Relaxed structures: Al5PSb4

Hydrostatic pressure was applied to Al5PSb4. The atoms and the lattice relaxed at each pressure.

Al5PSb4 (I-4), relaxed in HSE06 (VASP):
{"group": "I-4", "cell": {"a": 9.516, "c": 6.024}, "sites": [["Al", "2d", 0, 0.5, 0.75], ["Al", "8g", 0.0924, 0.1861, 0.2735], ["P", "2b", 0, 0, 0.5], ["Sb", "8g", 0.101, 0.7058, 0.0008]]}

Al5PSb4 (I-4), relaxed in SCAN (VASP):
{"group": "I-4", "cell": {"a": 9.517, "c": 6.026}, "sites": [["Al", "2d", 0, 0.5, 0.75], ["Al", "8g", 0.0922, 0.1859, 0.274], ["P", "2b", 0, 0, 0.5], ["Sb", "8g", 0.101, 0.7059, 0.0008]]}

Al5PSb4 (I-4), at 1.5 GPa, relaxed in HSE06 (VASP):
{"group": "I-4", "cell": {"a": 9.443, "c": 5.978}, "sites": [["Al", "2d", 0, 0.5, 0.75], ["Al", "8g", 0.0924, 0.1861, 0.2739], ["P", "2b", 0, 0, 0.5], ["Sb", "8g", 0.1009, 0.7059, 0.0009]]}

Al5PSb4 (I-4), at 1.5 GPa, relaxed in PBEsol (VASP):
{"group": "I-4", "cell": {"a": 9.437, "c": 5.976}, "sites": [["Al", "2d", 0, 0.5, 0.75], ["Al", "8g", 0.0923, 0.1859, 0.2747], ["P", "2b", 0, 0, 0.5], ["Sb", "8g", 0.1007, 0.7063, 0.0011]]}

Al5PSb4 (I-4), at 1.5 GPa, relaxed in r2SCAN (VASP):
{"group": "I-4", "cell": {"a": 9.461, "c": 5.989}, "sites": [["Al", "2d", 0, 0.5, 0.75], ["Al", "8g", 0.0923, 0.1859, 0.2741], ["P", "2b", 0, 0, 0.5], ["Sb", "8g", 0.101, 0.7059, 0.001]]}

Al5PSb4 (I-4), at 1.5 GPa, relaxed in SCAN (VASP):
{"group": "I-4", "cell": {"a": 9.444, "c": 5.981}, "sites": [["Al", "2d", 0, 0.5, 0.75], ["Al", "8g", 0.0922, 0.1859, 0.2743], ["P", "2b", 0, 0, 0.5], ["Sb", "8g", 0.1009, 0.7061, 0.001]]}

Al5PSb4 (I-4), at 3 GPa, relaxed in HSE06 (VASP):
{"group": "I-4", "cell": {"a": 9.377, "c": 5.937}, "sites": [["Al", "2d", 0, 0.5, 0.75], ["Al", "8g", 0.0924, 0.1861, 0.2742], ["P", "2b", 0, 0, 0.5], ["Sb", "8g", 0.1008, 0.7061, 0.0011]]}

Al5PSb4 (I-4), at 3 GPa, relaxed in PBEsol (VASP):
{"group": "I-4", "cell": {"a": 9.368, "c": 5.932}, "sites": [["Al", "2d", 0, 0.5, 0.75], ["Al", "8g", 0.0924, 0.186, 0.2751], ["P", "2b", 0, 0, 0.5], ["Sb", "8g", 0.1006, 0.7065, 0.0013]]}

Al5PSb4 (I-4), at 3 GPa, relaxed in SCAN (VASP):
{"group": "I-4", "cell": {"a": 9.378, "c": 5.939}, "sites": [["Al", "2d", 0, 0.5, 0.75], ["Al", "8g", 0.0922, 0.1859, 0.2746], ["P", "2b", 0, 0, 0.5], ["Sb", "8g", 0.1009, 0.7062, 0.0011]]}

Al5PSb4 (I-4), at 4.5 GPa, relaxed in HSE06 (VASP):
{"group": "I-4", "cell": {"a": 9.318, "c": 5.898}, "sites": [["Al", "2d", 0, 0.5, 0.75], ["Al", "8g", 0.0924, 0.1861, 0.2745], ["P", "2b", 0, 0, 0.5], ["Sb", "8g", 0.1007, 0.7062, 0.0012]]}

Al5PSb4 (I-4), at 4.5 GPa, relaxed in PBEsol (VASP):
{"group": "I-4", "cell": {"a": 9.306, "c": 5.893}, "sites": [["Al", "2d", 0, 0.5, 0.75], ["Al", "8g", 0.0925, 0.186, 0.2756], ["P", "2b", 0, 0, 0.5], ["Sb", "8g", 0.1004, 0.7067, 0.0014]]}

Al5PSb4 (I-4), at 4.5 GPa, relaxed in r2SCAN (VASP):
{"group": "I-4", "cell": {"a": 9.334, "c": 5.909}, "sites": [["Al", "2d", 0, 0.5, 0.75], ["Al", "8g", 0.0923, 0.1859, 0.2747], ["P", "2b", 0, 0, 0.5], ["Sb", "8g", 0.1008, 0.7062, 0.0013]]}

Al5PSb4 (I-4), at 4.5 GPa, relaxed in SCAN (VASP):
{"group": "I-4", "cell": {"a": 9.317, "c": 5.901}, "sites": [["Al", "2d", 0, 0.5, 0.75], ["Al", "8g", 0.0922, 0.1859, 0.2749], ["P", "2b", 0, 0, 0.5], ["Sb", "8g", 0.1008, 0.7063, 0.0012]]}
